Computed properties of Cd2PCl (P3m1)

Cd2PCl was modelled from Mn2PCl (P3m1; itself made from CdS by substitution) by replacing Mn by Cd.

How was it computed?
We optimised the atoms and lattice with plane-wave PBEsol in VASP, keeping the symmetry. For comparison we relaxed it with the machine-learned potential PET-OMat-S.

Computing times, on virtual CPUs of a shared server
Method | k-points | One run
PBEsol (VASP) | 14×14×5 | 2 min on 2 CPUs
r2SCAN (VASP) | 14×14×5 | 4.4 min on 4 CPUs
PET-OMat-S | n/a | under 1 s on 1 CPU
One run is the wall time to compute the 4-atom cell from scratch, at fixed geometry with those k-points, plus any analysis of its bands, orbitals and charges, which differs between methods.

The cell's proportions changed by 48% as it relaxed. The formation energy's elemental references include orthorhombic P.

Where are the atoms?
The crystal is trigonal (P3m1). Its primitive cell in fractional coordinates:
a, b, c = 4.294, 4.294, 6.854 Å; α, β, γ = 90°, 90°, 120°
P 0.6667 0.3333 0.4015
Cl 0 0 0.8738
Cd 0 0 0.4338
Cd 0.6667 0.3333 0.0449

What does the calculation predict?
Property | Method and value
Formation energy (eV/atom) | PBEsol gives −0.326, PET-OMat-S gives −0.451
Volume per atom (Å³) | PBEsol gives 27.35, PET-OMat-S gives 29.48
Bulk modulus (GPa) | PET-OMat-S gives 25

It has no band gap in PBEsol.

What is known of its stability?
At 0 K, PET-OMat-S finds no imaginary vibration in a supercell of 16 atoms.